Relaxed structures: ScTaCr4

The amount of Mo in ScTaCr4 was varied, by putting it in place of one Ta atom in cells of 48 and 24 atoms. In each cell the atoms and the lattice relaxed.

ScTaCr4 (F-43m), relaxed in LDA (VASP):
{"group": "F-43m", "cell": {"a": 6.849}, "sites": [["Cr", "16e", 0.1249, 0.1249, 0.3751], ["Sc", "4a", 0, 0, 0], ["Ta", "4d", 0.25, 0.25, 0.75]]}

ScTaCr4 (F-43m), relaxed in r2SCAN+rVV10 (our DFT code):
{"group": "F-43m", "cell": {"a": 6.942}, "sites": [["Cr", "16e", 0.1251, 0.1251, 0.3749], ["Sc", "4a", 0, 0, 0], ["Ta", "4d", 0.25, 0.25, 0.75]]}

Mo substituting for Ta in ScTaCr4 (F-43m), 12.5% Mo, relaxed in r2SCAN (our DFT code):
{"group": "F-43m", "cell": {"a": 13.9}, "sites": [["Cr", "16e", 0.1873, 0.1873, 0.8127], ["Cr", "16e", 0.1875, 0.1875, 0.3125], ["Cr", "48h", 0.0623, 0.0623, 0.8131], ["Cr", "48h", 0.0624, 0.0624, 0.3122], ["Mo", "4a", 0, 0, 0], ["Sc", "16e", 0.1245, 0.1245, 0.1245], ["Sc", "16e", 0.1251, 0.1251, 0.6251], ["Ta", "4b", 0, 0, 0.5], ["Ta", "24g", 0, 0.25, 0.75]]}

Mo substituting for Ta in ScTaCr4 (F-43m), 12.5% Mo, relaxed in PBEsol (our DFT code):
{"group": "F-43m", "cell": {"a": 13.808}, "sites": [["Cr", "16e", 0.1873, 0.1873, 0.8127], ["Cr", "16e", 0.1875, 0.1875, 0.3125], ["Cr", "48h", 0.0623, 0.0623, 0.8132], ["Cr", "48h", 0.0624, 0.0624, 0.3123], ["Mo", "4a", 0, 0, 0], ["Sc", "16e", 0.1244, 0.1244, 0.1244], ["Sc", "16e", 0.1251, 0.1251, 0.6251], ["Ta", "4b", 0, 0, 0.5], ["Ta", "24g", 0, 0.25, 0.75]]}

Mo substituting for Ta in ScTaCr4 (F-43m), 12.5% Mo, relaxed in r2SCAN+rVV10 (our DFT code):
{"group": "F-43m", "cell": {"a": 13.866}, "sites": [["Cr", "16e", 0.1873, 0.1873, 0.8127], ["Cr", "16e", 0.1875, 0.1875, 0.3125], ["Cr", "48h", 0.0623, 0.0623, 0.8131], ["Cr", "48h", 0.0624, 0.0624, 0.3122], ["Mo", "4a", 0, 0, 0], ["Sc", "16e", 0.1245, 0.1245, 0.1245], ["Sc", "16e", 0.1251, 0.1251, 0.6251], ["Ta", "4b", 0, 0, 0.5], ["Ta", "24g", 0, 0.25, 0.75]]}

Mo substituting for Ta in ScTaCr4 (F-43m), 12.5% Mo, relaxed in HSE06 (our DFT code):
{"group": "F-43m", "cell": {"a": 13.826}, "sites": [["Cr", "16e", 0.1873, 0.1873, 0.8127], ["Cr", "16e", 0.1875, 0.1875, 0.3125], ["Cr", "48h", 0.0621, 0.0621, 0.8131], ["Cr", "48h", 0.0622, 0.0622, 0.3121], ["Mo", "4a", 0, 0, 0], ["Sc", "16e", 0.1246, 0.1246, 0.1246], ["Sc", "16e", 0.1251, 0.1251, 0.6251], ["Ta", "4b", 0, 0, 0.5], ["Ta", "24g", 0, 0.25, 0.75]]}

Mo substituting for Ta in ScTaCr4 (F-43m), 25% Mo, relaxed in r2SCAN (our DFT code):
{"group": "P-43m", "cell": {"a": 6.942}, "sites": [["Cr", "4e", 0.1255, 0.1255, 0.1255], ["Cr", "12i", 0.1257, 0.3757, 0.3757], ["Mo", "1b", 0.5, 0.5, 0.5], ["Sc", "4e", 0.2509, 0.2509, 0.7491], ["Ta", "3d", 0, 0, 0.5]]}

Mo substituting for Ta in ScTaCr4 (F-43m), 25% Mo, relaxed in PBEsol (our DFT code):
{"group": "P-43m", "cell": {"a": 6.896}, "sites": [["Cr", "4e", 0.1255, 0.1255, 0.1255], ["Cr", "12i", 0.1259, 0.3756, 0.3756], ["Mo", "1b", 0.5, 0.5, 0.5], ["Sc", "4e", 0.251, 0.251, 0.749], ["Ta", "3d", 0, 0, 0.5]]}

Mo substituting for Ta in ScTaCr4 (F-43m), 25% Mo, relaxed in LDA (VASP):
{"group": "P-43m", "cell": {"a": 6.834}, "sites": [["Cr", "4e", 0.1256, 0.1256, 0.1256], ["Cr", "12i", 0.126, 0.3755, 0.3755], ["Mo", "1b", 0.5, 0.5, 0.5], ["Sc", "4e", 0.251, 0.251, 0.749], ["Ta", "3d", 0, 0, 0.5]]}

Mo substituting for Ta in ScTaCr4 (F-43m), 25% Mo, relaxed in r2SCAN+rVV10 (our DFT code):
{"group": "P-43m", "cell": {"a": 6.925}, "sites": [["Cr", "4e", 0.1255, 0.1255, 0.1255], ["Cr", "12i", 0.1257, 0.3757, 0.3757], ["Mo", "1b", 0.5, 0.5, 0.5], ["Sc", "4e", 0.2509, 0.2509, 0.7491], ["Ta", "3d", 0, 0, 0.5]]}

Mo substituting for Ta in ScTaCr4 (F-43m), 25% Mo, relaxed in HSE06 (our DFT code):
{"group": "P-43m", "cell": {"a": 6.905}, "sites": [["Cr", "4e", 0.1257, 0.1257, 0.1257], ["Cr", "12i", 0.1258, 0.3761, 0.3761], ["Mo", "1b", 0.5, 0.5, 0.5], ["Sc", "4e", 0.2507, 0.2507, 0.7493], ["Ta", "3d", 0, 0, 0.5]]}
